Relaxed structures: GeS

In GeS, one Ge atom in 16 was replaced by Sb or Bi. All runs used one cell of 32 atoms, in which the atoms and the lattice relaxed.

GeS (Pnma), relaxed in r2SCAN+rVV10:
{"group": "Pnma", "cell": {"a": 10.607, "b": 3.602, "c": 4.437}, "sites": [["Ge", "4c", 0.125, 0.25, 0.1293], ["S", "4c", 0.1529, 0.75, 0.4882]]}

Sb substituting for Ge in GeS (Pnma), 1 in 16, relaxed in r2SCAN+rVV10:
32
Lattice="-0.0127 7.2208 4.3319 -0.0127 -7.2208 4.3319 10.8098 0 -0.0319" pbc="T T T"
Ge 6.675 0.903 1.554
S 1.63 -0.942 2.131
S 9.119 0.903 2.127
S 1.63 2.747 2.131
S 9.147 -2.708 2.168
Ge 4.119 -4.524 2.741
Ge 4.06 -0.892 2.675
Ge 4.06 2.697 2.675
Ge 9.417 -0.883 3.745
Ge 9.417 2.689 3.745
Ge 9.385 -4.505 3.791
Ge 9.385 6.31 3.791
S 3.9 -6.318 4.342
S 7.014 -4.506 4.317
S 3.74 -2.684 4.293
S 7.049 -0.892 4.337
S 3.741 0.903 4.26
S 7.049 2.697 4.337
S 3.74 4.49 4.293
S 7.014 6.311 4.317
Sb 1.168 -6.318 4.801
Ge 1.367 -2.643 4.871
Ge 1.358 0.903 4.886
Ge 1.367 4.448 4.871
Ge 6.758 -2.699 5.927
Ge 6.749 0.903 5.943
Ge 6.758 4.504 5.927
S 9.134 -2.708 6.5
S 1.687 -0.868 6.496
S 9.123 0.903 6.545
S 1.687 2.674 6.496
Ge 4.107 -0.892 7.073

Sb substituting for Ge in GeS (Pnma), 1 in 16, relaxed in rVV10:
32
Lattice="-0.0103 7.4695 4.321 -0.0103 -7.4695 4.321 11.0471 0 -0.025" pbc="T T T"
Ge 6.843 0.934 1.528
S 9.369 -2.798 2.09
S 9.346 0.934 2.061
S 1.651 -0.968 2.197
S 1.651 2.836 2.197
Ge 4.153 -0.917 2.716
Ge 4.153 2.785 2.716
Ge 4.198 -4.67 2.761
Ge 9.592 -4.666 3.748
Ge 9.616 -0.919 3.709
Ge 9.616 2.786 3.709
S 7.155 -4.663 4.24
S 7.155 6.531 4.24
S 7.187 -0.926 4.254
S 3.83 0.934 4.335
S 7.187 2.794 4.254
S 3.984 -6.536 4.394
S 3.837 -2.778 4.361
S 3.837 4.645 4.361
Sb 1.237 -6.536 4.833
Ge 1.4 -2.74 4.891
Ge 1.383 0.934 4.918
Ge 1.4 4.607 4.891
Ge 6.923 -2.793 5.882
Ge 6.91 0.934 5.897
Ge 6.923 4.661 5.882
S 9.359 -2.804 6.411
S 9.344 0.934 6.449
S 1.702 -0.904 6.558
S 1.702 2.772 6.558
Ge 4.188 -0.932 7.082
Ge 9.582 -0.936 8.069

Bi substituting for Ge in GeS (Pnma), 1 in 16, relaxed in r2SCAN+rVV10:
32
Lattice="-0.0082 7.2442 4.3303 -0.0082 -7.2442 4.3303 10.8445 0 -0.0211" pbc="T T T"
Ge 6.701 0.906 1.57
S 9.15 0.906 2.144
S 9.176 -2.715 2.171
S 1.632 -0.987 2.162
S 1.632 2.798 2.162
Ge 4.038 -0.908 2.671
Ge 4.038 2.719 2.671
Ge 4.168 -4.536 2.751
Ge 9.39 -4.513 3.786
Ge 9.449 -0.888 3.758
Ge 9.449 2.699 3.758
Ge 9.39 6.324 3.786
S 3.959 -6.339 4.335
S 7.034 -4.52 4.326
S 3.764 -2.696 4.308
S 7.077 -0.897 4.338
S 3.759 0.906 4.255
S 7.077 2.709 4.338
S 3.764 4.507 4.308
S 7.034 6.331 4.326
Bi 1.134 -6.339 4.692
Ge 1.392 -2.651 4.898
Ge 1.396 0.906 4.877
Ge 1.392 4.462 4.898
Ge 6.784 -2.702 5.935
Ge 6.763 0.906 5.932
Ge 6.784 4.513 5.935
S 9.168 -2.718 6.501
S 1.73 -0.849 6.506
S 9.136 0.906 6.547
S 1.73 2.66 6.506
Ge 4.16 -0.897 7.081

Bi substituting for Ge in GeS (Pnma), 1 in 16, relaxed in rVV10:
32
Lattice="-0.0085 7.4996 4.3161 -0.0085 -7.4996 4.3161 11.0735 0 -0.0213" pbc="T T T"
Ge 6.86 0.937 1.533
S 9.389 -2.808 2.087
S 9.37 0.937 2.07
S 1.649 -1.022 2.228
S 1.649 2.897 2.228
Ge 4.126 -0.935 2.705
Ge 4.126 2.81 2.705
Ge 4.242 -4.691 2.768
Ge 9.591 -4.678 3.738
Ge 9.639 -0.925 3.715
Ge 9.639 2.8 3.715
S 7.166 -4.681 4.239
S 7.206 -0.932 4.246
S 7.206 2.807 4.246
S 7.166 6.556 4.239
S 3.844 0.937 4.321
S 4.039 -6.562 4.385
S 3.858 -2.794 4.368
S 3.858 4.669 4.368
Bi 1.191 -6.562 4.737
Ge 1.42 -2.751 4.908
Ge 1.417 0.937 4.897
Ge 1.42 4.625 4.908
Ge 6.94 -2.8 5.879
Ge 6.918 0.937 5.879
Ge 6.94 4.675 5.879
S 9.381 -2.817 6.403
S 9.35 0.937 6.443
S 1.739 -0.884 6.557
S 1.739 2.759 6.557
Ge 4.233 -0.934 7.084
Ge 9.582 -0.946 8.054
